Relaxed structures: Sc2Ga3N5

In Sc2Ga3N5, every Sc atom was replaced by Ti, Y or In. Each began in the structure of Sc2Ga3N5, and the atoms and the lattice relaxed within its symmetry.

Sc2Ga3N5 (Imm2), relaxed in PBEsol:
{"group": "Imm2", "cell": {"a": 3.274, "b": 16.654, "c": 4.567}, "sites": [["Ga", "2a", 0, 0, 0.007], ["Ga", "4d", 0, 0.4056, 0.0024], ["N", "2b", 0, 0.5, 0.2627], ["N", "4d", 0, 0.0936, 0.263], ["N", "4d", 0, 0.3049, 0.2265], ["Sc", "4d", 0, 0.1962, 0.9983]]}

Sc2Ga3N5 (Imm2), relaxed in r2SCAN0:
{"group": "Imm2", "cell": {"a": 3.268, "b": 16.638, "c": 4.55}, "sites": [["Ga", "2a", 0, 0, 0.9925], ["Ga", "4d", 0, 0.4062, 0.9972], ["N", "2b", 0, 0.5, 0.7366], ["N", "4d", 0, 0.0929, 0.7359], ["N", "4d", 0, 0.3054, 0.7755], ["Sc", "4d", 0, 0.1956, 0.0018]]}

Sc2Ga3N5 (Imm2), relaxed in HSE06:
{"group": "Imm2", "cell": {"a": 3.282, "b": 16.671, "c": 4.58}, "sites": [["Ga", "2b", 0, 0.5, 0.0076], ["Ga", "4d", 0, 0.0942, 0.0027], ["N", "2a", 0, 0, 0.2631], ["N", "4d", 0, 0.195, 0.2261], ["N", "4d", 0, 0.4066, 0.2635], ["Sc", "4d", 0, 0.3041, 0.9975]]}

Ti2Ga3N5 (Imm2), relaxed in r2SCAN:
{"group": "Imm2", "cell": {"a": 3.201, "b": 16.252, "c": 4.502}, "sites": [["Ga", "2b", 0, 0.5, 0.9913], ["Ga", "4d", 0, 0.0981, 0.9919], ["N", "2a", 0, 0, 0.2455], ["N", "4d", 0, 0.1941, 0.2568], ["N", "4d", 0, 0.4028, 0.247], ["Ti", "4d", 0, 0.2974, 0.0108]]}

Ti2Ga3N5 (Imm2), relaxed in HSE06:
{"group": "Imm2", "cell": {"a": 3.195, "b": 16.232, "c": 4.494}, "sites": [["Ga", "2a", 0, 0, 0.0093], ["Ga", "4d", 0, 0.4017, 0.0085], ["N", "2b", 0, 0.5, 0.7554], ["N", "4d", 0, 0.0976, 0.7539], ["N", "4d", 0, 0.3061, 0.7407], ["Ti", "4d", 0, 0.2028, 0.9895]]}

Y2Ga3N5 (Imm2), relaxed in r2SCAN:
{"group": "Imm2", "cell": {"a": 3.438, "b": 19.764, "c": 3.769}, "sites": [["Ga", "2b", 0, 0.5, 0.9839], ["Ga", "4d", 0, 0.0866, 0.9857], ["N", "2a", 0, 0, 0.7306], ["N", "4d", 0, 0.1892, 0.8615], ["N", "4d", 0, 0.4161, 0.735], ["Y", "4d", 0, 0.3095, 0.9356]]}

Y2Ga3N5 (Imm2), relaxed in HSE06:
{"group": "Imm2", "cell": {"a": 3.436, "b": 19.733, "c": 3.76}, "sites": [["Ga", "2b", 0, 0.5, 0.0154], ["Ga", "4d", 0, 0.0867, 0.0137], ["N", "2a", 0, 0, 0.2686], ["N", "4d", 0, 0.1893, 0.1401], ["N", "4d", 0, 0.4159, 0.264], ["Y", "4d", 0, 0.3094, 0.0652]]}

In2Ga3N5 (Imm2), relaxed in r2SCAN0:
{"group": "Imm2", "cell": {"a": 3.285, "b": 16.652, "c": 4.634}, "sites": [["Ga", "2a", 0, 0, 0.9947], ["Ga", "4d", 0, 0.4072, 0.9976], ["In", "4d", 0, 0.1954, 0.9978], ["N", "2b", 0, 0.5, 0.735], ["N", "4d", 0, 0.0908, 0.7314], ["N", "4d", 0, 0.3084, 0.7833]]}

In2Ga3N5 (Imm2), relaxed in HSE06:
{"group": "Imm2", "cell": {"a": 3.305, "b": 16.728, "c": 4.662}, "sites": [["Ga", "2b", 0, 0.5, 0.9947], ["Ga", "4d", 0, 0.0929, 0.9977], ["In", "4d", 0, 0.3045, 0.9983], ["N", "2a", 0, 0, 0.7351], ["N", "4d", 0, 0.1918, 0.7825], ["N", "4d", 0, 0.409, 0.7316]]}

Ti2Ga3N5 (Imm2), held on the lattice of Sc2Ga3N5, relaxed in PBEsol:
{"group": "Imm2", "cell": {"a": 3.274, "b": 16.654, "c": 4.567}, "sites": [["Ga", "2a", 0, 0, 0.9929], ["Ga", "4d", 0, 0.4014, 0.9922], ["N", "2b", 0, 0.5, 0.2456], ["N", "4d", 0, 0.0984, 0.2455], ["N", "4d", 0, 0.3041, 0.2584], ["Ti", "4d", 0, 0.203, 0.0096]]}

Ti2Ga3N5 (Imm2), held on the lattice of Sc2Ga3N5, relaxed in r2SCAN:
{"group": "Imm2", "cell": {"a": 3.282, "b": 16.704, "c": 4.575}, "sites": [["Ga", "2b", 0, 0.5, 0.0061], ["Ga", "4d", 0, 0.098, 0.0071], ["N", "2a", 0, 0, 0.7529], ["N", "4d", 0, 0.195, 0.7439], ["N", "4d", 0, 0.4023, 0.7526], ["Ti", "4d", 0, 0.2974, 0.9918]]}

Ti2Ga3N5 (Imm2), held on the lattice of Sc2Ga3N5, relaxed in HSE06:
{"group": "Imm2", "cell": {"a": 3.282, "b": 16.671, "c": 4.58}, "sites": [["Ga", "2a", 0, 0, 0.0073], ["Ga", "4d", 0, 0.4017, 0.0079], ["N", "2b", 0, 0.5, 0.7538], ["N", "4d", 0, 0.0981, 0.7531], ["N", "4d", 0, 0.3051, 0.7412], ["Ti", "4d", 0, 0.2029, 0.9923]]}
